Relaxed structures: Au5Sn

In Au5Sn, one Sn atom in 4 was replaced by In, Sb or Pb. All runs used one cell of 24 atoms, in which the atoms and the lattice relaxed.

In substituting for Sn in Au5Sn (R32), 1 in 4, relaxed in PBEsol (VASP):
{"group": "R32", "cell": {"a": 10.088, "c": 14.531}, "sites": [["Au", "6c", 0, 0, 0.3297], ["Au", "9e", 0, 0.1639, 0.5], ["Au", "9e", 0, 0.6632, 0.5], ["Au", "18f", 0.0012, 0.1683, 0.8337], ["Au", "18f", 0.0017, 0.5007, 0.6702], ["In", "3a", 0, 0, 0], ["Sn", "9d", 0, 0.5, 0]]}

Sb substituting for Sn in Au5Sn (R32), 1 in 4, relaxed in PBEsol (VASP):
{"group": "R32", "cell": {"a": 10.163, "c": 14.415}, "sites": [["Au", "6c", 0, 0, 0.3297], ["Au", "9e", 0, 0.1633, 0.5], ["Au", "9e", 0, 0.6629, 0.5], ["Au", "18f", 0.0013, 0.5003, 0.3296], ["Au", "18f", 0.0025, 0.1701, 0.8328], ["Sb", "3a", 0, 0, 0], ["Sn", "9d", 0, 0.5008, 0]]}

Pb substituting for Sn in Au5Sn (R32), 1 in 4, relaxed in PBEsol (VASP):
{"group": "R32", "cell": {"a": 10.161, "c": 14.512}, "sites": [["Au", "6c", 0, 0, 0.3293], ["Au", "9e", 0, 0.1618, 0.5], ["Au", "9e", 0, 0.6573, 0.5], ["Au", "18f", 0.0016, 0.1719, 0.1696], ["Au", "18f", 0.0036, 0.5011, 0.328], ["Pb", "3a", 0, 0, 0], ["Sn", "9d", 0, 0.5022, 0]]}
